Computed properties of Ca3Si5Ge (R3)

This crystal was derived from CaGe2 (R-3m) by relaxing it anew from a structure of space group P-3m1, then replacing 83.3% of the Ge by Si in an ordered pattern.

Method
GPAW relaxed the cell in PBE, with GPAW's PBE PAW data sets, plane waves to 500 eV, Gaussian smearing of 0.1 eV. A copy was also relaxed with the machine-learned potential PET-OMat-S.

Computing times, on virtual CPUs of a shared server
Method | k-points | One run
PBE (GPAW) | 5×5×5 | 4.6 min on 2 CPUs
PET-OMat-S | n/a | under 1 s on 1 CPU
One run is the wall time to compute the 9-atom cell from scratch, at fixed geometry with those k-points, plus any analysis of its bands, orbitals and charges, which differs between methods.

The density of states is a broadened average over interpolated bands, and can be 20% or more from the value at the Fermi level itself.

Structure
The crystal is trigonal (R3). Its primitive cell in JSON:
{"lattice_angstrom": [[-1.961, -3.3966, 4.9562], [3.922, 0.0, 4.9562], [-1.961, 3.3966, 4.9562]], "species": ["Ca", "Ca", "Ca", "Si", "Si", "Si", "Si", "Si", "Ge"], "fractional": [[0.0013, 0.9935, 0.004], [0.3373, 0.3347, 0.3269], [0.6602, 0.6706, 0.668], [0.8581, 0.5291, 0.2037], [0.1957, 0.8703, 0.5248], [0.537, 0.1915, 0.8624], [0.8042, 0.1376, 0.4709], [0.4722, 0.8055, 0.1388], [0.1339, 0.4673, 0.8006]]}

Properties
Property | PBE | PET-OMat-S
Formation energy (eV/atom) | −0.370 | −0.376
Volume per atom (Å³) | 22.01 | 21.79
Bulk modulus (GPa) | n/a | 58
Density of states within 0.4 eV of E_F (states/eV per atom) | 0.18 | n/a

It has no band gap in PBE.

Stability
At 0 K, PET-OMat-S finds no imaginary vibration in a supercell of 72 atoms. Its PBE energy of mixing from CaGe2 and CaSi2 in the P-3m1 structure is +6 meV/atom.